Computed properties of Pb3Hg2S3Te2 (I-4m2)

This crystal was built from Cd3Zn2S3Te2 (I-4m2; itself made from CdS by substitution) by replacing Zn by Hg, then replacing Cd by Pb.

We optimised the atoms and lattice with plane-wave HSE06 in VASP, keeping the symmetry. For comparison we relaxed it with r2SCAN (VASP).

Computing times, on virtual CPUs of a shared Intel Xeon server
Method | k-points | One run
HSE06 (VASP) | 3×3×3 | 10 min on 16 CPUs
r2SCAN (VASP) | 6×6×6 | 4.5 min on 4 CPUs
MS2 (VASP) | 6×6×6 | 26 min on 4 CPUs
One run is the wall time to compute the 10-atom cell from scratch, at fixed geometry with those k-points, plus any analysis of its bands, orbitals and charges, which differs between methods. Semilocal runs correct the energies, forces and stresses of HSE06 (VASP) for a coarse k-mesh, and a single run's time leaves them out.

A machine-learned potential finds that this structure, once disturbed, distorts and gains at least 67 meV per atom. Spin-orbit coupling is left out of the properties listed below, though the crystal holds Hg, Pb and Te. The formation energy's elemental references include the S8 molecule. The HSE06 k-mesh is coarse, which can put its gap about 0.1 eV off.

The crystal is tetragonal (I-4m2). Its primitive cell in JSON:
{"lattice_angstrom": [[0.0, -4.583, 0.0], [0.0, 0.0, 4.583], [-17.003, -2.2915, -2.2915]], "species": ["S", "S", "S", "Hg", "Hg", "Pb", "Pb", "Pb", "Te", "Te"], "fractional": [[0.75, 0.75, 0.5], [0.5501, 0.9499, 0.8998], [0.9499, 0.5501, 0.1002], [0.7885, 0.2115, 0.4229], [0.2115, 0.7885, 0.5771], [0.0, 0.0, 0.0], [0.3997, 0.6003, 0.2005], [0.6003, 0.3997, 0.7995], [0.3373, 0.1627, 0.3254], [0.1627, 0.3373, 0.6746]]}

At 0 K, the machine-learned potential PET-MAD-S 1.6 finds it unstable, with imaginary vibration at the zone centre (down to 51i cm⁻¹).

Property | Method and value
Band gap (eV) | HSE06 gives 1.37, r2SCAN gives 1.04
Formation energy (eV/atom) | HSE06 gives −0.243, r2SCAN gives −0.265
Volume per atom (Å³) | HSE06 gives 35.71, r2SCAN gives 35.76
Harmonic-mean hole mass (m_e) | r2SCAN gives 1.02

In HSE06 the gap is indirect. Local-orbital PBEsol in the program PySCF disagrees on the band gap, giving 0.66 eV.